Relaxed structures: InAl3As2Sb2

Films of InAl3As2Sb2 with (11-20) faces were cut to different thicknesses. Each has the bulk's composition, and bare surfaces. Indices refer to the conventional cell of the ordered crystal (P3m1). The in-plane lattice was held at the bulk's, and all atoms relaxed.

InAl3As2Sb2 (P3m1), relaxed in HSE06:
{"group": "P3m1", "cell": {"a": 4.241, "c": 14.041}, "sites": [["Al", "1a", 0, 0, 0.2357], ["Al", "1c", "2/3", "1/3", 0.007], ["Al", "1c", "2/3", "1/3", 0.4939], ["As", "1a", 0, 0, 0.9554], ["As", "1c", "2/3", "1/3", 0.1837], ["In", "1a", 0, 0, 0.7674], ["Sb", "1a", 0, 0, 0.4262], ["Sb", "1c", "2/3", "1/3", 0.6827]]}

The (11-20) surface of InAl3As2Sb2 (P3m1), 4.2 Å film, relaxed in HSE06:
16
Lattice="14.0397 0 0 0 7.3463 0 0 0 15.1169" pbc="T T F"
Sb 4.593 6.132 5.947
Sb 8.082 3.664 6.178
As 0.854 3.823 6.467
As 11.557 5.955 6.51
Al 6.935 5.825 7.137
Al 10.48 3.922 7.237
In 3.316 4.047 7.289
Al 13.823 5.81 7.313
In 3.316 0.374 7.827
Al 13.823 2.137 7.804
Al 10.48 0.249 7.88
Al 6.935 2.152 7.98
As 0.854 0.15 8.65
As 11.557 2.282 8.607
Sb 8.082 7.337 8.939
Sb 4.593 2.459 9.17

The (11-20) surface of InAl3As2Sb2 (P3m1), 4.2 Å film, relaxed in PBEsol:
16
Lattice="13.9965 0 0 0 7.3314 0 0 0 15.1169" pbc="T T F"
Sb 4.583 6.098 5.95
Sb 8.062 3.668 6.157
As 0.852 3.829 6.446
As 11.52 5.942 6.483
Al 10.448 3.914 7.249
Al 6.913 5.81 7.165
In 3.3 4.029 7.309
Al 13.779 5.811 7.322
In 3.3 0.364 7.808
Al 13.779 2.145 7.795
Al 10.448 0.248 7.868
Al 6.913 2.144 7.951
As 11.52 2.276 8.634
As 0.852 0.164 8.671
Sb 8.062 0.002 8.96
Sb 4.583 2.432 9.167

The (11-20) surface of InAl3As2Sb2 (P3m1), 4.2 Å film, relaxed in r2SCAN:
16
Lattice="14.0655 0 0 0 7.3462 0 0 0 15.1169" pbc="T T F"
Sb 4.601 6.136 5.941
Sb 8.095 3.663 6.182
As 0.858 3.825 6.482
As 11.58 5.948 6.531
Al 6.945 5.829 7.13
Al 10.498 3.917 7.235
In 3.322 4.053 7.294
Al 13.85 5.809 7.314
In 3.322 0.38 7.823
Al 13.85 2.136 7.803
Al 10.498 0.244 7.882
Al 6.945 2.156 7.987
As 0.858 0.152 8.635
As 11.58 2.274 8.586
Sb 8.095 7.336 8.934
Sb 4.601 2.463 9.176

The (11-20) surface of InAl3As2Sb2 (P3m1), 6.4 Å film, relaxed in HSE06:
24
Lattice="14.0397 0 0 0 7.3463 0 0 0 17.2337" pbc="T T F"
Sb 4.472 6.381 6.008
Sb 8.084 3.471 6.193
As 0.654 3.589 6.433
As 11.498 6.203 6.464
In 3.195 4.047 6.756
Al 6.904 5.724 6.837
Al 10.524 4.047 7.016
Al 13.783 5.742 7.067
As 0.807 0.039 8.617
As 11.53 2.406 8.617
Sb 4.569 2.454 8.617
Al 0.028 2.554 8.617
Al 7.288 2.583 8.617
In 3.541 7.162 8.617
Al 10.816 7.248 8.617
Sb 8.075 7.34 8.617
Al 10.524 4.047 10.217
Al 13.783 5.742 10.166
Al 6.904 5.724 10.397
In 3.195 4.047 10.478
As 0.654 3.589 10.801
As 11.498 6.203 10.77
Sb 8.084 3.471 11.041
Sb 4.472 6.381 11.225

The (11-20) surface of InAl3As2Sb2 (P3m1), 6.4 Å film, relaxed in PBEsol:
24
Lattice="13.9965 0 0 0 7.3314 0 0 0 17.2337" pbc="T T F"
Sb 4.455 6.37 6.018
Sb 8.057 3.459 6.183
As 0.651 3.58 6.421
As 11.458 6.199 6.446
In 3.184 4.042 6.791
Al 6.875 5.7 6.874
Al 10.486 4.05 7.039
Al 13.736 5.725 7.088
Sb 8.067 0.008 8.617
As 0.803 0.058 8.617
Sb 4.565 2.419 8.617
As 11.502 2.393 8.617
Al 0.037 2.577 8.617
Al 7.279 2.605 8.617
In 3.513 7.113 8.617
Al 10.805 7.218 8.617
Al 13.736 5.725 10.146
Al 10.486 4.05 10.195
In 3.184 4.042 10.443
Al 6.875 5.7 10.36
As 0.651 3.58 10.812
As 11.458 6.199 10.787
Sb 8.057 3.459 11.051
Sb 4.455 6.37 11.215

The (11-20) surface of InAl3As2Sb2 (P3m1), 6.4 Å film, relaxed in r2SCAN:
24
Lattice="14.0655 0 0 0 7.3462 0 0 0 17.2337" pbc="T T F"
Sb 4.481 6.381 6.004
Sb 8.101 3.475 6.191
As 0.655 3.596 6.438
As 11.522 6.195 6.471
In 3.199 4.043 6.754
Al 6.919 5.732 6.828
Al 10.546 4.041 7.014
Al 13.809 5.745 7.067
As 0.807 0.042 8.617
Sb 4.576 2.447 8.617
As 11.554 2.404 8.617
Al 0.026 2.554 8.617
Al 7.294 2.584 8.617
In 3.54 7.153 8.617
Sb 8.09 7.342 8.617
Al 10.834 7.251 8.617
Al 10.546 4.041 10.22
Al 13.809 5.745 10.167
Al 6.919 5.732 10.406
In 3.199 4.043 10.48
As 0.655 3.596 10.796
As 11.522 6.195 10.763
Sb 8.101 3.475 11.042
Sb 4.481 6.381 11.229

The (11-20) surface of InAl3As2Sb2 (P3m1), 8.5 Å film, relaxed in HSE06:
32
Lattice="14.0397 0 0 0 7.3463 0 0 0 19.3506" pbc="T T F"
Sb 4.491 6.312 5.843
Sb 8.096 3.508 6.152
As 0.633 3.639 6.499
As 11.468 6.158 6.554
In 3.165 4.102 6.838
Al 6.872 5.709 6.875
Al 10.468 4.042 7.18
Al 13.719 5.727 7.253
In 3.468 7.246 8.332
Al 7.193 2.517 8.46
Al 0.022 2.502 8.597
Sb 4.513 2.468 8.627
Sb 8.048 7.338 8.621
Al 10.761 7.3 8.603
As 0.791 0.046 8.663
As 11.534 2.398 8.675
Al 10.761 3.627 10.747
As 0.791 3.72 10.688
Sb 8.048 3.665 10.729
Sb 4.513 6.142 10.723
As 11.534 6.072 10.676
Al 0.022 6.175 10.754
Al 7.193 6.19 10.891
In 3.468 3.573 11.019
Al 13.719 2.054 12.098
Al 10.468 0.369 12.171
In 3.165 0.429 12.513
Al 6.872 2.036 12.475
As 11.468 2.485 12.796
As 0.633 7.312 12.851
Sb 8.096 7.181 13.199
Sb 4.491 2.639 13.507

The (11-20) surface of InAl3As2Sb2 (P3m1), 8.5 Å film, relaxed in PBEsol:
32
Lattice="13.9965 0 0 0 7.3314 0 0 0 19.3506" pbc="T T F"
Sb 4.482 6.293 5.844
Sb 8.068 3.496 6.142
As 0.633 3.636 6.499
As 11.421 6.148 6.549
In 3.153 4.111 6.888
Al 6.84 5.679 6.917
Al 10.418 4.044 7.218
Al 13.663 5.707 7.289
In 3.455 7.213 8.324
Al 7.175 2.527 8.459
Sb 8.031 0.002 8.627
Sb 4.5 2.447 8.645
Al 0.036 2.513 8.604
Al 10.74 7.276 8.613
As 0.793 0.062 8.662
As 11.51 2.383 8.675
Al 10.74 3.611 10.737
As 0.793 3.728 10.688
Sb 8.031 3.668 10.723
As 11.51 6.049 10.676
Sb 4.5 6.113 10.705
Al 0.036 6.179 10.746
Al 7.175 6.193 10.891
In 3.455 3.547 11.027
Al 10.418 0.378 12.133
Al 13.663 2.042 12.061
Al 6.84 2.013 12.434
In 3.153 0.445 12.462
As 11.421 2.483 12.801
As 0.633 7.302 12.852
Sb 8.068 7.162 13.208
Sb 4.482 2.628 13.507

The (11-20) surface of InAl3As2Sb2 (P3m1), 8.5 Å film, relaxed in r2SCAN:
32
Lattice="14.0655 0 0 0 7.3462 0 0 0 19.3506" pbc="T T F"
Sb 4.5 6.316 5.835
Sb 8.11 3.508 6.152
As 0.64 3.644 6.509
As 11.493 6.152 6.566
In 3.173 4.104 6.837
Al 6.888 5.717 6.858
Al 10.491 4.035 7.167
Al 13.749 5.733 7.242
In 3.467 7.238 8.33
Al 7.201 2.517 8.464
Al 0.018 2.502 8.599
Sb 4.52 2.462 8.625
Sb 8.063 7.338 8.612
Al 10.78 7.302 8.606
As 0.787 0.047 8.657
As 11.555 2.399 8.668
Al 10.78 3.629 10.744
As 0.787 3.72 10.693
Sb 8.063 3.665 10.738
Sb 4.52 6.136 10.725
As 11.555 6.072 10.682
Al 0.018 6.175 10.752
Al 7.201 6.19 10.886
In 3.467 3.565 11.021
Al 13.749 2.06 12.108
Al 10.491 0.362 12.183
In 3.173 0.431 12.513
Al 6.888 2.043 12.492
As 11.493 2.479 12.784
As 0.64 7.317 12.841
Sb 8.11 7.181 13.198
Sb 4.5 2.643 13.516

The (11-20) surface of InAl3As2Sb2 (P3m1), 10.6 Å film, relaxed in HSE06:
40
Lattice="14.0397 0 0 0 7.3463 0 0 0 21.4674" pbc="T T F"
Sb 4.465 6.343 5.84
Sb 8.104 3.5 6.154
As 0.592 3.629 6.543
As 11.455 6.173 6.607
In 3.134 4.106 6.732
Al 6.858 5.703 6.83
Al 10.454 4.053 7.206
Al 13.7 5.725 7.288
In 3.444 7.24 8.352
Sb 4.523 2.452 8.45
Al 7.203 2.517 8.466
Sb 8.041 7.342 8.554
As 0.776 0.057 8.687
As 11.512 2.394 8.706
Al 14.022 2.499 8.655
Al 10.746 7.299 8.665
In 3.391 3.592 10.734
Sb 8.071 3.65 10.734
As 0.728 3.686 10.734
Al 10.777 3.671 10.734
Al 0.024 6.147 10.734
Al 7.119 6.128 10.734
As 11.535 6.116 10.734
Sb 4.457 6.152 10.734
As 0.776 0.057 12.78
As 11.512 2.394 12.761
Al 14.022 2.499 12.813
Al 10.746 7.299 12.802
Sb 8.041 7.342 12.913
Sb 4.523 2.452 13.017
Al 7.203 2.517 13.001
In 3.444 7.24 13.115
Al 13.7 5.725 14.179
Al 10.454 4.053 14.262
Al 6.858 5.703 14.638
In 3.134 4.106 14.735
As 0.592 3.629 14.924
As 11.455 6.173 14.86
Sb 8.104 3.5 15.314
Sb 4.465 6.343 15.628

The (11-20) surface of InAl3As2Sb2 (P3m1), 10.6 Å film, relaxed in PBEsol:
40
Lattice="13.9965 0 0 0 7.3314 0 0 0 21.4674" pbc="T T F"
Sb 4.451 6.337 5.854
Sb 8.072 3.486 6.151
As 0.589 3.623 6.542
As 11.41 6.162 6.603
In 3.121 4.115 6.777
Al 6.821 5.672 6.874
Al 10.401 4.057 7.248
Al 13.644 5.701 7.329
In 3.428 7.206 8.361
Sb 4.511 2.432 8.458
Al 7.186 2.527 8.474
Sb 8.023 0.005 8.555
As 0.776 0.071 8.691
As 11.483 2.379 8.707
Al 13.988 2.507 8.659
Al 10.722 7.276 8.674
In 3.379 3.573 10.734
As 0.726 3.69 10.734
Sb 8.063 3.651 10.734
Al 10.765 3.658 10.734
Al 0.04 6.145 10.734
Sb 4.446 6.128 10.734
Al 7.105 6.126 10.734
As 11.513 6.096 10.734
As 0.776 0.071 12.777
As 11.483 2.379 12.761
Al 13.988 2.507 12.809
Al 10.722 7.276 12.794
Sb 8.023 0.005 12.912
Sb 4.511 2.432 13.009
Al 7.186 2.527 12.994
In 3.428 7.206 13.106
Al 13.644 5.701 14.138
Al 10.401 4.057 14.22
Al 6.821 5.672 14.594
In 3.121 4.115 14.69
As 0.589 3.623 14.925
As 11.41 6.162 14.864
Sb 8.072 3.486 15.316
Sb 4.451 6.337 15.614

The (11-20) surface of InAl3As2Sb2 (P3m1), 10.6 Å film, relaxed in r2SCAN:
40
Lattice="14.0655 0 0 0 7.3462 0 0 0 21.4674" pbc="T T F"
Sb 4.476 6.345 5.832
Sb 8.121 3.502 6.15
As 0.597 3.635 6.55
As 11.481 6.166 6.616
In 3.142 4.105 6.73
Al 6.875 5.71 6.817
Al 10.479 4.047 7.197
Al 13.729 5.73 7.281
In 3.443 7.232 8.349
Sb 4.53 2.446 8.449
Al 7.211 2.519 8.464
Sb 8.057 7.343 8.55
As 0.774 0.059 8.686
As 11.535 2.394 8.705
Al 14.046 2.5 8.655
Al 10.766 7.301 8.667
In 3.389 3.587 10.734
Sb 8.085 3.65 10.734
As 0.724 3.687 10.734
Al 10.795 3.67 10.734
Al 0.019 6.148 10.734
Sb 4.465 6.149 10.734
Al 7.13 6.131 10.734
As 11.555 6.117 10.734
As 0.774 0.059 12.781
As 11.535 2.394 12.762
Al 14.046 2.5 12.812
Al 10.766 7.301 12.801
Sb 8.057 7.343 12.918
Sb 4.53 2.446 13.019
Al 7.211 2.519 13.003
In 3.443 7.232 13.119
Al 13.729 5.73 14.186
Al 10.479 4.047 14.27
In 3.142 4.105 14.737
Al 6.875 5.71 14.651
As 0.597 3.635 14.917
As 11.481 6.166 14.851
Sb 8.121 3.502 15.317
Sb 4.476 6.345 15.636
